Ga2B4N3P3 (C222)

This crystal was modelled from Al2B4N3P3 (C222; itself made from BP by substitution) by replacing Al by Ga.

Method
VASP relaxed the cell in r2SCAN, with PBE PAW potentials (B, N, P, Ga_d), a 520 eV cutoff, Gaussian smearing of 0.1 eV. That geometry also served for the hybrid HSE06 (VASP).

Computing times, on virtual CPUs of a shared Intel Xeon server
Method | k-points | One run
r2SCAN (VASP) | 8×8×9 | 3.9 min on 4 CPUs
r2SCAN+D4 (VASP) | 8×8×9 | 6.6 min on 2 CPUs
TM (VASP) | 8×8×9 | 6.8 min on 2 CPUs
CAM-B3LYP (VASP) | 5×5×5 | 31 min on 16 CPUs
HSE06 (VASP) | 8×8×8 | 2 h on 16 CPUs
One run is the wall time to compute the 12-atom cell from scratch, at fixed geometry with those k-points, plus any analysis of its bands, orbitals and charges, which differs between methods. HSE06 (VASP) takes its exact exchange from every second k-point along each axis.

The formation energy's elemental references include orthorhombic P. The thermal expansion is from quasi-harmonic theory to first order, for the perfect crystal. Against 74 measured crystals, r2SCAN's mean coefficient was typically 10% off, and one time in ten 30% or more. PBEsol's was no worse, at 9% and 21%. The phonons were computed in supercells, with k-meshes of their own. The learned potential's expansion is only a rough guide: typically 10% off PBEsol's, and at times a third or more.

Structure
The crystal is orthorhombic, C222 (No. 21), with a = 4.436 Å, b = 13.649 Å, c = 4.153 Å. Its sites are B 8l (0.192, 0.0733, 0.242); N 2a (0, 0, 0), 4h (0, 0.1322, 1/2); Ga 4k (1/4, 1/4, 0.664); P 4g (0, 0.3485, 0), 2c (0, 1/2, 1/2).

Stability
At 0 K, r2SCAN finds no imaginary vibration at the zone centre.

Properties
Property | Method and value
Band gap (eV) | r2SCAN gives 0.61, HSE06 gives 1.11
Formation energy (eV/atom) | r2SCAN gives −0.292
Volume per atom (Å³) | r2SCAN gives 10.48
Mean linear thermal expansion coefficient at 300 K (10⁻⁶/K) | r2SCAN gives 4.47

In r2SCAN the gap is indirect; the valence edge is mainly P p and N p. CAM-B3LYP typically makes a semiconductor's gap 2.5 eV too wide. The hybrid CAM-B3LYP in the program VASP disagrees on the band gap, giving 3.88 eV. LDA in the program GPAW disagrees on the band gap, giving 0.13 eV.